Mg2HfBiO6 (R3)

The starting structure is a calculated one from the Alexandria database (agm004953278).

We optimised the atoms and lattice with plane-wave r2SCAN in VASP, keeping the symmetry. For comparison we relaxed it with the machine-learned potential SevenNet-0 and rMS-RPBEl (VASP).

Computing times, on virtual CPUs of a shared Intel Xeon server
Method | k-points | One run
r2SCAN (VASP) | 7×7×7 | not given
r2SCAN (GPAW) | 7×7×7 | 6.2 min on 8 CPUs
r2SCAN+rVV10 (VASP) | 7×7×7 | not given
rMS-RPBEl (VASP) | 7×7×7 | not given
SevenNet-0 | n/a | under 1 s on 1 CPU
One run is the wall time to compute the 10-atom cell from scratch, at fixed geometry with those k-points, plus any analysis of its bands, orbitals and charges, which differs between methods.

A machine-learned potential finds that this structure, once disturbed, distorts and gains at least 7 meV per atom. rMS-RPBEl is a regularised meta-GGA “made simple”, meant for molecules on metals. The density of states is a broadened average over interpolated bands, and can be 20% or more from the value at the Fermi level itself. A review of the runs doubts the density of states, as the average over energy may be far from the value at the Fermi level itself, and can even change the other way.

data_Mg2HfBiO6
_symmetry_space_group_name_H-M 'R3'
_symmetry_Int_Tables_number 146
_cell_length_a 5.364
_cell_length_b 5.364
_cell_length_c 14.353
_cell_angle_alpha 90
_cell_angle_beta 90
_cell_angle_gamma 120
loop_
_atom_site_label
_atom_site_fract_x
_atom_site_fract_y
_atom_site_fract_z
O1 0.3099 0.3098 0.1119
O2 0.0614 0.3651 0.2747
Mg1 0 0 0.2112
Mg2 0 0 0.7154
Hf1 0 0 0.5047
Bi1 0 0 0.9995

At 0 K, SevenNet-0 finds it unstable, with imaginary vibration in a supercell of 80 atoms (down to 41i cm⁻¹).

Property | Method and value
Formation energy (eV/atom) | r2SCAN gives −2.650, SevenNet-0 gives −2.439
Volume per atom (Å³) | r2SCAN gives 11.92, SevenNet-0 gives 12.39, rMS-RPBEl gives 12.34
Bulk modulus (GPa) | SevenNet-0 gives 126
Density of states at E_F (states/eV per atom) | r2SCAN gives 0.48, rMS-RPBEl gives 0.48

It has no band gap in r2SCAN, and the states at the Fermi level are mainly O p and Bi s. The hybrid HSE06 in the program VASP has no result, as it failed a test of convergence.